Relaxed structures: HfZrC2

In HfZrC2, every Hf atom was replaced by Ti, V or Ta. Each began in the structure of HfZrC2, and the atoms and the lattice relaxed within its symmetry.

TiZrC2 (P4/mmm), relaxed in LDA (SIESTA):
{"group": "P4/mmm", "cell": {"a": 3.173, "c": 4.467}, "sites": [["C", "1b", 0, 0, 0.5], ["C", "1c", 0.5, 0.5, 0], ["Ti", "1d", 0.5, 0.5, 0.5], ["Zr", "1a", 0, 0, 0]]}

VZrC2 (P4/mmm), relaxed in PBE (VASP):
{"group": "P4/mmm", "cell": {"a": 3.175, "c": 4.42}, "sites": [["C", "1b", 0, 0, 0.5], ["C", "1c", 0.5, 0.5, 0], ["V", "1d", 0.5, 0.5, 0.5], ["Zr", "1a", 0, 0, 0]]}

VZrC2 (P4/mmm), held on the lattice of HfZrC2, spin-polarized, relaxed in PBE (VASP):
{"group": "P4/mmm", "cell": {"a": 3.308, "c": 4.679}, "sites": [["C", "1b", 0, 0, 0.5], ["C", "1c", 0.5, 0.5, 0], ["V", "1d", 0.5, 0.5, 0.5], ["Zr", "1a", 0, 0, 0]]}

VZrC2 (P4/mmm), held on the lattice of HfZrC2, spin-polarized, relaxed in PBEsol (Quantum ESPRESSO):
{"group": "P4/mmm", "cell": {"a": 3.28, "c": 4.64}, "sites": [["C", "1b", 0, 0, 0.5], ["C", "1c", 0.5, 0.5, 0], ["V", "1d", 0.5, 0.5, 0.5], ["Zr", "1a", 0, 0, 0]]}

VZrC2 (P4/mmm), held on the lattice of HfZrC2, spin-polarized, relaxed in r2SCAN (VASP):
{"group": "P4/mmm", "cell": {"a": 3.304, "c": 4.674}, "sites": [["C", "1b", 0, 0, 0.5], ["C", "1c", 0.5, 0.5, 0], ["V", "1d", 0.5, 0.5, 0.5], ["Zr", "1a", 0, 0, 0]]}

VZrC2 (P4/mmm), held on the lattice of HfZrC2, spin-polarized, relaxed in LDA (SIESTA):
{"group": "P4/mmm", "cell": {"a": 3.259, "c": 4.608}, "sites": [["C", "1b", 0, 0, 0.5], ["C", "1c", 0.5, 0.5, 0], ["V", "1d", 0.5, 0.5, 0.5], ["Zr", "1a", 0, 0, 0]]}
